Relaxed structures: CdZn2In2O6

Hydrostatic pressure was applied to CdZn2In2O6. The atoms and the lattice relaxed at each pressure.

CdZn2In2O6 (R3m), relaxed in N12 (VASP):
{"group": "R3m", "cell": {"a": 3.44, "c": 43.063}, "sites": [["Cd", "3a", 0, 0, 0.1299], ["In", "3a", 0, 0, 0.8667], ["In", "3a", 0, 0, 0.9975], ["O", "3a", 0, 0, 0.0791], ["O", "3a", 0, 0, 0.2015], ["O", "3a", 0, 0, 0.3081], ["O", "3a", 0, 0, 0.6879], ["O", "3a", 0, 0, 0.8166], ["O", "3a", 0, 0, 0.9174], ["Zn", "3a", 0, 0, 0.2626], ["Zn", "3a", 0, 0, 0.7328]]}

CdZn2In2O6 (R3m), relaxed in r2SCAN+rVV10 (our DFT code):
{"group": "R3m", "cell": {"a": 3.44, "c": 42.899}, "sites": [["Cd", "3a", 0, 0, 0.1298], ["In", "3a", 0, 0, 0.8668], ["In", "3a", 0, 0, 0.9975], ["O", "3a", 0, 0, 0.0789], ["O", "3a", 0, 0, 0.2017], ["O", "3a", 0, 0, 0.3079], ["O", "3a", 0, 0, 0.688], ["O", "3a", 0, 0, 0.8167], ["O", "3a", 0, 0, 0.9176], ["Zn", "3a", 0, 0, 0.2623], ["Zn", "3a", 0, 0, 0.733]]}

CdZn2In2O6 (R3m), at 2.5 GPa, relaxed in HSE06 (our DFT code):
{"group": "R3m", "cell": {"a": 3.43, "c": 42.885}, "sites": [["Cd", "3a", 0, 0, 0.87], ["In", "3a", 0, 0, 0.0024], ["In", "3a", 0, 0, 0.1334], ["O", "3a", 0, 0, 0.0827], ["O", "3a", 0, 0, 0.1834], ["O", "3a", 0, 0, 0.3121], ["O", "3a", 0, 0, 0.692], ["O", "3a", 0, 0, 0.7988], ["O", "3a", 0, 0, 0.9207], ["Zn", "3a", 0, 0, 0.267], ["Zn", "3a", 0, 0, 0.7376]]}

CdZn2In2O6 (R3m), at 2.5 GPa, relaxed in PBEsol (our DFT code):
{"group": "R3m", "cell": {"a": 3.43, "c": 42.658}, "sites": [["Cd", "3a", 0, 0, 0.1297], ["In", "3a", 0, 0, 0.8666], ["In", "3a", 0, 0, 0.9975], ["O", "3a", 0, 0, 0.0789], ["O", "3a", 0, 0, 0.2019], ["O", "3a", 0, 0, 0.3078], ["O", "3a", 0, 0, 0.6881], ["O", "3a", 0, 0, 0.8164], ["O", "3a", 0, 0, 0.9177], ["Zn", "3a", 0, 0, 0.2621], ["Zn", "3a", 0, 0, 0.7331]]}

CdZn2In2O6 (R3m), at 2.5 GPa, relaxed in r2SCAN (our DFT code):
{"group": "R3m", "cell": {"a": 3.431, "c": 42.776}, "sites": [["Cd", "3a", 0, 0, 0.8702], ["In", "3a", 0, 0, 0.0025], ["In", "3a", 0, 0, 0.1332], ["O", "3a", 0, 0, 0.0823], ["O", "3a", 0, 0, 0.1834], ["O", "3a", 0, 0, 0.312], ["O", "3a", 0, 0, 0.6921], ["O", "3a", 0, 0, 0.7983], ["O", "3a", 0, 0, 0.9211], ["Zn", "3a", 0, 0, 0.267], ["Zn", "3a", 0, 0, 0.7377]]}

CdZn2In2O6 (R3m), at 2.5 GPa, relaxed in N12 (VASP):
{"group": "R3m", "cell": {"a": 3.422, "c": 42.77}, "sites": [["Cd", "3a", 0, 0, 0.8702], ["In", "3a", 0, 0, 0.0024], ["In", "3a", 0, 0, 0.1334], ["O", "3a", 0, 0, 0.0825], ["O", "3a", 0, 0, 0.1834], ["O", "3a", 0, 0, 0.3119], ["O", "3a", 0, 0, 0.692], ["O", "3a", 0, 0, 0.7986], ["O", "3a", 0, 0, 0.921], ["Zn", "3a", 0, 0, 0.267], ["Zn", "3a", 0, 0, 0.7376]]}

CdZn2In2O6 (R3m), at 2.5 GPa, relaxed in r2SCAN+rVV10 (our DFT code):
{"group": "R3m", "cell": {"a": 3.423, "c": 42.617}, "sites": [["Cd", "3a", 0, 0, 0.1297], ["In", "3a", 0, 0, 0.8668], ["In", "3a", 0, 0, 0.9975], ["O", "3a", 0, 0, 0.0788], ["O", "3a", 0, 0, 0.2017], ["O", "3a", 0, 0, 0.3079], ["O", "3a", 0, 0, 0.6881], ["O", "3a", 0, 0, 0.8166], ["O", "3a", 0, 0, 0.9177], ["Zn", "3a", 0, 0, 0.2622], ["Zn", "3a", 0, 0, 0.7331]]}

CdZn2In2O6 (R3m), at 5 GPa, relaxed in HSE06 (our DFT code):
{"group": "R3m", "cell": {"a": 3.414, "c": 42.614}, "sites": [["Cd", "3a", 0, 0, 0.8701], ["In", "3a", 0, 0, 0.0024], ["In", "3a", 0, 0, 0.1333], ["O", "3a", 0, 0, 0.0826], ["O", "3a", 0, 0, 0.1835], ["O", "3a", 0, 0, 0.312], ["O", "3a", 0, 0, 0.692], ["O", "3a", 0, 0, 0.7987], ["O", "3a", 0, 0, 0.9208], ["Zn", "3a", 0, 0, 0.2669], ["Zn", "3a", 0, 0, 0.7377]]}

CdZn2In2O6 (R3m), at 5 GPa, relaxed in PBEsol (our DFT code):
{"group": "R3m", "cell": {"a": 3.413, "c": 42.376}, "sites": [["Cd", "3a", 0, 0, 0.8704], ["In", "3a", 0, 0, 0.0025], ["In", "3a", 0, 0, 0.1333], ["O", "3a", 0, 0, 0.0821], ["O", "3a", 0, 0, 0.1836], ["O", "3a", 0, 0, 0.3118], ["O", "3a", 0, 0, 0.6922], ["O", "3a", 0, 0, 0.798], ["O", "3a", 0, 0, 0.9212], ["Zn", "3a", 0, 0, 0.2667], ["Zn", "3a", 0, 0, 0.7379]]}

CdZn2In2O6 (R3m), at 5 GPa, relaxed in r2SCAN (our DFT code):
{"group": "R3m", "cell": {"a": 3.415, "c": 42.506}, "sites": [["Cd", "3a", 0, 0, 0.8703], ["In", "3a", 0, 0, 0.0025], ["In", "3a", 0, 0, 0.1332], ["O", "3a", 0, 0, 0.0822], ["O", "3a", 0, 0, 0.1834], ["O", "3a", 0, 0, 0.3119], ["O", "3a", 0, 0, 0.6921], ["O", "3a", 0, 0, 0.7983], ["O", "3a", 0, 0, 0.9212], ["Zn", "3a", 0, 0, 0.2669], ["Zn", "3a", 0, 0, 0.7378]]}

CdZn2In2O6 (R3m), at 5 GPa, relaxed in N12 (VASP):
{"group": "R3m", "cell": {"a": 3.405, "c": 42.497}, "sites": [["Cd", "3a", 0, 0, 0.8703], ["In", "3a", 0, 0, 0.0024], ["In", "3a", 0, 0, 0.1333], ["O", "3a", 0, 0, 0.0825], ["O", "3a", 0, 0, 0.1834], ["O", "3a", 0, 0, 0.3119], ["O", "3a", 0, 0, 0.692], ["O", "3a", 0, 0, 0.7985], ["O", "3a", 0, 0, 0.9211], ["Zn", "3a", 0, 0, 0.2669], ["Zn", "3a", 0, 0, 0.7377]]}

CdZn2In2O6 (R3m), at 5 GPa, relaxed in r2SCAN+rVV10 (our DFT code):
{"group": "R3m", "cell": {"a": 3.407, "c": 42.352}, "sites": [["Cd", "3a", 0, 0, 0.1296], ["In", "3a", 0, 0, 0.8668], ["In", "3a", 0, 0, 0.9975], ["O", "3a", 0, 0, 0.0787], ["O", "3a", 0, 0, 0.2017], ["O", "3a", 0, 0, 0.3079], ["O", "3a", 0, 0, 0.6881], ["O", "3a", 0, 0, 0.8166], ["O", "3a", 0, 0, 0.9179], ["Zn", "3a", 0, 0, 0.2622], ["Zn", "3a", 0, 0, 0.7332]]}

CdZn2In2O6 (R3m), at 10 GPa, relaxed in HSE06 (our DFT code):
{"group": "R3m", "cell": {"a": 3.385, "c": 42.117}, "sites": [["Cd", "3a", 0, 0, 0.1298], ["In", "3a", 0, 0, 0.8667], ["In", "3a", 0, 0, 0.9976], ["O", "3a", 0, 0, 0.079], ["O", "3a", 0, 0, 0.2013], ["O", "3a", 0, 0, 0.308], ["O", "3a", 0, 0, 0.6881], ["O", "3a", 0, 0, 0.8164], ["O", "3a", 0, 0, 0.9176], ["Zn", "3a", 0, 0, 0.2622], ["Zn", "3a", 0, 0, 0.7333]]}

CdZn2In2O6 (R3m), at 10 GPa, relaxed in PBEsol (our DFT code):
{"group": "R3m", "cell": {"a": 3.384, "c": 41.86}, "sites": [["Cd", "3a", 0, 0, 0.1294], ["In", "3a", 0, 0, 0.8667], ["In", "3a", 0, 0, 0.9975], ["O", "3a", 0, 0, 0.0785], ["O", "3a", 0, 0, 0.202], ["O", "3a", 0, 0, 0.3079], ["O", "3a", 0, 0, 0.6883], ["O", "3a", 0, 0, 0.8162], ["O", "3a", 0, 0, 0.9181], ["Zn", "3a", 0, 0, 0.262], ["Zn", "3a", 0, 0, 0.7335]]}

CdZn2In2O6 (R3m), at 10 GPa, relaxed in r2SCAN (our DFT code):
{"group": "R3m", "cell": {"a": 3.387, "c": 42.009}, "sites": [["Cd", "3a", 0, 0, 0.1295], ["In", "3a", 0, 0, 0.8668], ["In", "3a", 0, 0, 0.9975], ["O", "3a", 0, 0, 0.0785], ["O", "3a", 0, 0, 0.2018], ["O", "3a", 0, 0, 0.3079], ["O", "3a", 0, 0, 0.6882], ["O", "3a", 0, 0, 0.8165], ["O", "3a", 0, 0, 0.918], ["Zn", "3a", 0, 0, 0.2621], ["Zn", "3a", 0, 0, 0.7333]]}

CdZn2In2O6 (R3m), at 10 GPa, relaxed in N12 (VASP):
{"group": "R3m", "cell": {"a": 3.376, "c": 42.002}, "sites": [["Cd", "3a", 0, 0, 0.8704], ["In", "3a", 0, 0, 0.0024], ["In", "3a", 0, 0, 0.1333], ["O", "3a", 0, 0, 0.0823], ["O", "3a", 0, 0, 0.1835], ["O", "3a", 0, 0, 0.3119], ["O", "3a", 0, 0, 0.692], ["O", "3a", 0, 0, 0.7984], ["O", "3a", 0, 0, 0.9213], ["Zn", "3a", 0, 0, 0.2667], ["Zn", "3a", 0, 0, 0.7378]]}

CdZn2In2O6 (R3m), at 10 GPa, relaxed in r2SCAN+rVV10 (our DFT code):
{"group": "R3m", "cell": {"a": 3.38, "c": 41.863}, "sites": [["Cd", "3a", 0, 0, 0.1294], ["In", "3a", 0, 0, 0.8668], ["In", "3a", 0, 0, 0.9975], ["O", "3a", 0, 0, 0.0784], ["O", "3a", 0, 0, 0.2018], ["O", "3a", 0, 0, 0.3079], ["O", "3a", 0, 0, 0.6882], ["O", "3a", 0, 0, 0.8164], ["O", "3a", 0, 0, 0.9181], ["Zn", "3a", 0, 0, 0.2621], ["Zn", "3a", 0, 0, 0.7334]]}
